Crystal record: Lu3Pt2NiBi3 (Imm2)

The starting structure is that of LuPtBi (F-43m), with 1/3 of the Pt replaced by Ni in one ordered arrangement.

PBEsol: plane-wave DFT (VASP), gave the structure
PET-OMat-S+D3(BJ): machine-learned potential, relaxed for itself

Computing times, on virtual CPUs of a shared server
Method | k-points | One run
PBEsol (VASP) | 6×6×6 | 6.9 min on 2 CPUs
PET-OMat-S+D3(BJ) | n/a | under 1 s on 1 CPU
One run is the wall time to compute the 9-atom cell from scratch, at fixed geometry with those k-points, plus any analysis of its bands, orbitals and charges, which differs between methods.

The properties listed below are for a state with no moment on Ni.

Method | Formation energy (eV/atom) | Volume per atom (Å³) | Bulk modulus (GPa)
PBEsol | −0.906 | 22.76 | 101
PET-OMat-S+D3(BJ) | −0.859 | 22.88 | 102

It has no band gap in PBEsol.

At 0 K, PET-OMat-S+D3(BJ) finds no imaginary vibration in a supercell of 72 atoms.

data_Lu3Pt2NiBi3
_symmetry_space_group_name_H-M 'Imm2'
_symmetry_Int_Tables_number 44
_cell_length_a 4.589
_cell_length_b 13.741
_cell_length_c 6.498
_cell_angle_alpha 90
_cell_angle_beta 90
_cell_angle_gamma 90
loop_
_atom_site_label
_atom_site_fract_x
_atom_site_fract_y
_atom_site_fract_z
Ni1 0 0 0.7503
Lu1 0 0.1654 0.5002
Lu2 0 0.5 0.4994
Pt1 0 0.3335 0.75
Bi1 0 0.1612 0.9919
Bi2 0 0.5 0.0161